Relaxed structures: CsKO8Cl2

In CsKO8Cl2, a fraction x of the Cl atoms was replaced by Br. Every composition used one cell of 12 atoms with 2 of these sites, and the atoms and the lattice relaxed.

CsKO8Cl2 (R-3m), relaxed in HSE06 (VASP):
{"group": "R-3m", "cell": {"a": 5.795, "c": 22.198}, "sites": [["Cl", "6c", 0, 0, 0.2342], ["Cs", "3a", 0, 0, 0], ["K", "3b", 0, 0, 0.5], ["O", "6c", 0, 0, 0.1699], ["O", "18h", 0.0645, 0.5322, 0.9228]]}

CsKO8Cl2 (R-3m), relaxed in PBEsol (VASP):
{"group": "R-3m", "cell": {"a": 5.7, "c": 21.906}, "sites": [["Cl", "6c", 0, 0, 0.2351], ["Cs", "3a", 0, 0, 0], ["K", "3b", 0, 0, 0.5], ["O", "6c", 0, 0, 0.1687], ["O", "18h", 0.0554, 0.5277, 0.9244]]}

CsKO8Cl2 (R-3m), relaxed in r2SCAN (VASP):
{"group": "R-3m", "cell": {"a": 5.725, "c": 21.493}, "sites": [["Cl", "6c", 0, 0, 0.2342], ["Cs", "3a", 0, 0, 0], ["K", "3b", 0, 0, 0.5], ["O", "6c", 0, 0, 0.167], ["O", "18h", 0.0586, 0.5293, 0.9238]]}

CsKO8Br2 (R-3m), relaxed in PBEsol (VASP):
{"group": "R-3m", "cell": {"a": 5.953, "c": 21.813}, "sites": [["Br", "6c", 0, 0, 0.2334], ["Cs", "3a", 0, 0, 0], ["K", "3b", 0, 0, 0.5], ["O", "6c", 0, 0, 0.1581], ["O", "18h", 0.034, 0.517, 0.9257]]}

CsKO8Br2 (R-3m), relaxed in r2SCAN (VASP):
{"group": "R-3m", "cell": {"a": 5.931, "c": 21.764}, "sites": [["Br", "6c", 0, 0, 0.2334], ["Cs", "3a", 0, 0, 0], ["K", "3b", 0, 0, 0.5], ["O", "6c", 0, 0, 0.1583], ["O", "18h", 0.0345, 0.5172, 0.9256]]}
